Relaxed structures: PbTi2SnO6

In PbTi2SnO6, every Sn atom was replaced by Zr or Nb. Each began in the structure of PbTi2SnO6, and the atoms and the lattice relaxed within its symmetry.

PbTi2SnO6 (P4/mmm), unstable to distortion according to a learned potential, relaxed in PBE:
{"group": "P4/mmm", "cell": {"a": 3.956, "c": 7.911}, "sites": [["O", "1c", 0.5, 0.5, 0], ["O", "1d", 0.5, 0.5, 0.5], ["O", "4i", 0, 0.5, 0.2475], ["Pb", "1b", 0, 0, 0.5], ["Sn", "1a", 0, 0, 0], ["Ti", "2h", 0.5, 0.5, 0.2485]]}

PbTi2ZrO6 (P4/mmm), spin-polarized, unstable to distortion according to a learned potential, relaxed in PBE:
{"group": "P4/mmm", "cell": {"a": 3.904, "c": 7.836}, "sites": [["O", "1c", 0.5, 0.5, 0], ["O", "1d", 0.5, 0.5, 0.5], ["O", "4i", 0, 0.5, 0.2051], ["Pb", "1b", 0, 0, 0.5], ["Ti", "2h", 0.5, 0.5, 0.2399], ["Zr", "1a", 0, 0, 0]]}

PbTi2NbO6 (P4/mmm), spin-polarized, unstable to distortion according to a learned potential, relaxed in PBE:
{"group": "P4/mmm", "cell": {"a": 3.915, "c": 7.796}, "sites": [["Nb", "1a", 0, 0, 0], ["O", "1c", 0.5, 0.5, 0], ["O", "1d", 0.5, 0.5, 0.5], ["O", "4i", 0, 0.5, 0.2227], ["Pb", "1b", 0, 0, 0.5], ["Ti", "2h", 0.5, 0.5, 0.2402]]}
